Crystal record: Ca6Si2SO (C2/m)

Ca6Si2SO was built from Ca3SiO (Imma) by replacing 50% of the O by S in an ordered pattern.

How was it computed?
VASP relaxed the cell in r2SCAN, with PBE PAW potentials (O, Si, S, Ca_sv), a 520 eV cutoff, Gaussian smearing of 0.02 eV. That geometry also served for the hybrid HSE06 (VASP). A copy was also relaxed with PBEsol (VASP).

Computing times, on virtual CPUs of a shared Intel Xeon server
Method | k-points | One run
r2SCAN (VASP) | 5×5×5 | not given
r2SCAN (GPAW) | 5×5×5 | 12 min on 8 CPUs
PBEsol (VASP) | 5×5×5 | not given
mBJ (VASP) | 5×5×5 | not given
mTASK (VASP) | 5×5×5 | not given
HSEsol (VASP) | 3×3×3 | not given
HSE06 (VASP) | 3×3×3 | not given
One run is the wall time to compute the 10-atom cell from scratch, at fixed geometry with those k-points, plus any analysis of its bands, orbitals and charges, which differs between methods. Semilocal runs correct the energies, forces and stresses of HSEsol (VASP) and HSE06 (VASP) for a coarse k-mesh, and a single run's time leaves them out.

A machine-learned potential finds that this structure, once disturbed, distorts and gains at least 29 meV per atom. The formation energy's elemental references include the S8 molecule. The HSE06 k-mesh is coarse, which can put its gap about 0.05 eV off.

Where are the atoms?
The crystal is monoclinic (C2/m). Its primitive cell in fractional coordinates:
a, b, c = 6.959, 7.099, 7.099 Å; α, β, γ = 121.55°, 89.35°, 119.85°
S 0 0 0
O 0.5 0 0.5
Si 0.7585 0.5128 0.2457
Si 0.2415 0.4872 0.7543
Ca 0.3585 0.0951 0.2633
Ca 0.6415 0.9049 0.7367
Ca 0.7872 0.4728 0.7934
Ca 0.2128 0.5272 0.2066
Ca 0.2128 0.0063 0.6857
Ca 0.7872 0.9937 0.3143

What does the calculation predict?
Band gap (eV): r2SCAN gives 0.89, HSE06 gives 1.17, PBEsol gives 0.57
Formation energy (eV/atom): r2SCAN gives −1.357, PBEsol gives −1.251
Volume per atom (Å³): r2SCAN gives 24.41, PBEsol gives 23.67
Bulk modulus (GPa): r2SCAN gives 51, PBEsol gives 51

In r2SCAN the gap is direct; the valence edge is mainly Si p; the conduction edge is mainly Ca d. mTASK in the program VASP disagrees on the band gap, giving 1.64 eV.

What is known of its stability?
At 0 K, PBEsol finds no imaginary vibration at the zone centre, though the machine-learned potential MACE-MPA-0+D3(BJ) finds it unstable, with imaginary vibration in a supercell of 80 atoms (down to 57i cm⁻¹).